Relaxed structures: LaCu2Sb2

In LaCu2Sb2, one Sb atom in 12 (4-fold site) was replaced by Cd, Pb or Bi. All runs used one cell of 30 atoms, in which the atoms and the lattice relaxed.

LaCu2Sb2 (Cmme), relaxed in r2SCAN:
{"group": "Cmme", "cell": {"a": 6.574, "b": 6.616, "c": 10.096}, "sites": [["Cu", "4a", 0.25, 0, 0], ["Cu", "4g", 0, 0.25, 0.6234], ["La", "4g", 0, 0.25, 0.2408], ["Sb", "4b", 0.25, 0, 0.5], ["Sb", "4g", 0, 0.25, 0.8726]]}

Cd substituting for Sb (4-fold site) in LaCu2Sb2 (Cmme), 1 in 12, relaxed in r2SCAN:
{"group": "C222", "cell": {"a": 6.451, "b": 19.336, "c": 10.452}, "sites": [["Cd", "2d", 0, 0, 0.5], ["Cu", "2a", 0, 0, 0], ["Cu", "2b", 0, 0.5, 0], ["Cu", "4g", 0, 0.1723, 0], ["Cu", "4g", 0, 0.3282, 0], ["Cu", "4k", 0.25, 0.25, 0.6198], ["Cu", "8l", 0.2455, 0.4203, 0.3665], ["La", "4k", 0.25, 0.25, 0.2535], ["La", "8l", 0.2461, 0.0818, 0.7601], ["Sb", "2c", 0, 0.5, 0.5], ["Sb", "4h", 0, 0.1579, 0.5], ["Sb", "4h", 0, 0.3356, 0.5], ["Sb", "4k", 0.25, 0.25, 0.8618], ["Sb", "8l", 0.2491, 0.4145, 0.1264]]}

Pb substituting for Sb (4-fold site) in LaCu2Sb2 (Cmme), 1 in 12, relaxed in r2SCAN:
{"group": "C222", "cell": {"a": 6.544, "b": 19.687, "c": 10.259}, "sites": [["Cu", "2a", 0, 0, 0], ["Cu", "2b", 0, 0.5, 0], ["Cu", "4g", 0, 0.1702, 0], ["Cu", "4g", 0, 0.3301, 0], ["Cu", "4k", 0.25, 0.25, 0.6217], ["Cu", "8l", 0.2385, 0.4155, 0.3696], ["La", "4k", 0.25, 0.25, 0.2465], ["La", "8l", 0.2493, 0.0832, 0.7639], ["Pb", "2d", 0, 0, 0.5], ["Sb", "2c", 0, 0.5, 0.5], ["Sb", "4h", 0, 0.1633, 0.5], ["Sb", "4h", 0, 0.333, 0.5], ["Sb", "4k", 0.25, 0.25, 0.8673], ["Sb", "8l", 0.2499, 0.4154, 0.1252]]}

Bi substituting for Sb (4-fold site) in LaCu2Sb2 (Cmme), 1 in 12, relaxed in r2SCAN:
{"group": "C222", "cell": {"a": 6.627, "b": 19.791, "c": 10.12}, "sites": [["Bi", "2d", 0, 0, 0.5], ["Cu", "2a", 0, 0, 0], ["Cu", "2b", 0, 0.5, 0], ["Cu", "4g", 0, 0.1685, 0], ["Cu", "4g", 0, 0.3318, 0], ["Cu", "4k", 0.25, 0.25, 0.6223], ["Cu", "8l", 0.2389, 0.4141, 0.373], ["La", "4k", 0.25, 0.25, 0.242], ["La", "8l", 0.247, 0.4158, 0.7637], ["Sb", "2c", 0, 0.5, 0.5], ["Sb", "4h", 0, 0.1653, 0.5], ["Sb", "4h", 0, 0.3321, 0.5], ["Sb", "4k", 0.25, 0.25, 0.8711], ["Sb", "8l", 0.2493, 0.0839, 0.1254]]}
